Crystal record: TiSnS (P3m1)

The starting structure is that of Ti2O (P-3m1), with O replaced by S and half of the Ti replaced by Sn in one ordered arrangement.

Method
Our DFT code relaxed the cell in PBEsol, with our DFT code's soft PAW datasets, plane waves to 420 eV, Gaussian smearing of 0.1 eV. A copy was also relaxed with the machine-learned potential MACE-MPA-0.

Computing times, on virtual CPUs of a shared Intel Xeon (Granite Rapids) server
Method | k-points | One run
PBEsol (our DFT code) | 14×14×7 | 45 s on 1 CPU
r2SCAN (VASP) | 14×14×7 | not given
MACE-MPA-0 | n/a | under 1 s on 1 CPU
One run is the wall time to compute the 3-atom cell from scratch, at fixed geometry with those k-points, plus any analysis of its bands, orbitals and charges, which differs between methods.

A machine-learned potential finds that this structure, once disturbed, distorts and gains at least 25 meV per atom. The density of states is a broadened average over interpolated bands, and can be 20% or more from the value at the Fermi level itself. The formation energy's elemental references include the S8 molecule. The Fermi velocity is from interpolated bands, which at times puts it 10 to 20% too low.

Structure
The crystal is trigonal (P3m1). Its primitive cell in extended XYZ format, in Å:
3
Lattice="3.2546 0 0 -1.6273 2.8186 0 0 0 6.2036" pbc="T T T"
S 0 0 0.37
Ti 1.627 0.94 1.794
Sn 0 1.879 4.04

Stability
At 0 K, local-orbital PBE in the program CP2K finds no imaginary vibration at the zone centre, though MACE-MPA-0 finds almost no stiffness against one strain.

Properties
Property | PBEsol | MACE-MPA-0
Formation energy (eV/atom) | −0.769 | −0.660
Volume per atom (Å³) | 18.97 | 19.87
Density of states at E_F (states/eV per atom) | 0.55 | n/a
Highest phonon at Γ (cm⁻¹) | n/a | 302
Mean Fermi velocity (10⁵ m/s) | 4.0 | n/a

It has no band gap in PBEsol, and the states at the Fermi level are mainly Ti d and Sn p.